Crystal record: Ba3PdAs4 (Immm)

This crystal was modelled from Sr3PdAs4 (Immm) by replacing Sr by Ba.

Method
We optimised the atoms and lattice with plane-wave r2SCAN in our DFT code, keeping the symmetry. For comparison we relaxed it with PBEsol (our DFT code), the machine-learned potential PET-OMAD-S and BEEF-vdW (VASP).

Computing times, on virtual CPUs of a shared AMD EPYC server
Method | k-points | One run
r2SCAN (our DFT code) | 9×9×9 | 1.7 min on 2 CPUs
PBEsol (our DFT code) | 9×9×9 | 2 min on 1 CPU
BEEF-vdW (VASP) | 9×9×9 | not given
SCAN (VASP) | 9×9×9 | not given
HSE06 (our DFT code) | 7×7×7 | 58 s on 12 CPUs
PET-OMAD-S | n/a | under 1 s on 1 CPU
One run is the wall time to compute the 8-atom cell from scratch, at fixed geometry with those k-points, plus any analysis of its bands, orbitals and charges, which differs between methods.

BEEF-vdW is a GGA with nonlocal correlation for dispersion forces, fitted with surface chemistry in mind. The density of states is a broadened average over interpolated bands, and can be 20% or more from the value at the Fermi level itself.

Structure
The crystal is orthorhombic (Immm). Its primitive cell in POSCAR format:
Ba3PdAs4
1.0
0 -5.1276 0
-5.8445 0 0
2.9223 2.5638 -8.1791
As Ba Pd
4 3 1
Direct
0.6159 0.9007 0.2317
0.3841 0.0993 0.7683
0.6159 0.3311 0.2317
0.3841 0.6689 0.7683
0 0 0
0.1922 0.6922 0.3844
0.8078 0.3078 0.6156
0.5 0.5 0

Stability
At 0 K, r2SCAN finds no imaginary vibration at the zone centre.

Properties
Property | Method and value
Formation energy (eV/atom) | r2SCAN gives −1.078, PBEsol gives −0.915, PET-OMAD-S gives −0.889, BEEF-vdW gives −0.914
Volume per atom (Å³) | r2SCAN gives 30.64, PBEsol gives 29.40, PET-OMAD-S gives 29.41, BEEF-vdW gives 31.58
Bulk modulus (GPa) | PBEsol gives 50, PET-OMAD-S gives 48
Density of states at E_F (states/eV per atom) | r2SCAN gives 0.23, PBEsol gives 0.32, BEEF-vdW gives 0.32
Shear modulus (GPa) | PBEsol gives 21, PET-OMAD-S gives 22
Debye temperature from elasticity (K) | PBEsol gives 208, PET-OMAD-S gives 208
Highest phonon at Γ (cm⁻¹) | r2SCAN gives 219, PBEsol gives 233, PET-OMAD-S gives 232

It has no band gap in r2SCAN.